Relaxed structures: SrHfO3

In SrHfO3, every O atom was replaced by S or Se. Each began in the structure of SrHfO3, and the atoms and the lattice relaxed within its symmetry.

SrHfO3 (P4mm), unstable to distortion according to a learned potential, relaxed in PBEsol (GPAW):
{"group": "P4mm", "cell": {"a": 4.11, "c": 4.133}, "sites": [["Hf", "1a", 0, 0, 0.9955], ["O", "1a", 0, 0, 0.4855], ["O", "2c", 0, 0.5, 0.9666], ["Sr", "1b", 0.5, 0.5, 0.5298]]}

SrHfS3 (P4mm), unstable to distortion according to a learned potential, relaxed in r2SCAN (VASP):
{"group": "P4mm", "cell": {"a": 4.945, "c": 5.03}, "sites": [["Hf", "1a", 0, 0, 0.9987], ["S", "1a", 0, 0, 0.4754], ["S", "2c", 0, 0.5, 0.9518], ["Sr", "1b", 0.5, 0.5, 0.5662]]}

SrHfSe3 (P4mm), unstable to distortion according to a learned potential, relaxed in r2SCAN (VASP):
{"group": "P4mm", "cell": {"a": 5.173, "c": 5.334}, "sites": [["Hf", "1a", 0, 0, 0.0055], ["Se", "1a", 0, 0, 0.4719], ["Se", "2c", 0, 0.5, 0.9419], ["Sr", "1b", 0.5, 0.5, 0.5829]]}
